Computed properties of SrCdSbF (P4/nmm)

The starting structure is that of BaCdSbF (P4/nmm), with Ba replaced by Sr.

Structure relaxed by PBEsol in the program GPAW. Also run on that structure: the hybrid HSE06@PBE (GPAW) and GLLB-SC (GPAW). Relaxed separately: the machine-learned potential PET-MAD-S 1.6.

Computing times, on virtual CPUs of a shared server
Method | k-points | One run
PBEsol (GPAW) | 6×6×3 | 3 min on 2 CPUs
GLLB-SC (GPAW) | 6×6×3 | 2.6 min on 2 CPUs
HSE06@PBE (GPAW) | 3×3×2 | 2.6 min on 2 CPUs
PET-MAD-S 1.6 | n/a | under 1 s on 1 CPU
One run is the wall time to compute the 8-atom cell from scratch, at fixed geometry with those k-points, plus any analysis of its bands, orbitals and charges, which differs between methods.

Tetragonal, P4/nmm (No. 129, origin choice 1), with a = 4.421 Å, c = 9.367 Å
F 2b (0, 0, 1/2)
Sr 2c (1/2, 0, 0.369)
Cd 2a (0, 0, 0)
Sb 2c (0, 1/2, 0.199)

Sr has 4 F at 2.53 Å.

Property | Method and value
Band gap (eV) | PBEsol gives 0.73, HSE06@PBE gives 1.36, GLLB-SC gives 1.13
Formation energy (eV/atom) | PBEsol gives −1.769, PET-MAD-S 1.6 gives −1.978
Volume per atom (Å³) | PBEsol gives 22.89, PET-MAD-S 1.6 gives 23.66
Bulk modulus (GPa) | PBEsol gives 48, PET-MAD-S 1.6 gives 48
Harmonic-mean electron mass (m_e) | PBEsol gives 0.203, GLLB-SC gives 0.205
Harmonic-mean hole mass (m_e) | GLLB-SC gives 0.42
Shear modulus (GPa) | PBEsol gives 22, PET-MAD-S 1.6 gives 24
Highest TO phonon at Γ (cm⁻¹) | PBEsol gives 234, PET-MAD-S 1.6 gives 243

In PBEsol the gap is direct; the valence edge is mainly Sb p; the conduction edge is mainly Cd s. Local-orbital RPBE in the program SIESTA disagrees on the volume per atom, giving 25.49 Å³.

At 0 K, PBEsol finds no imaginary vibration at the zone centre.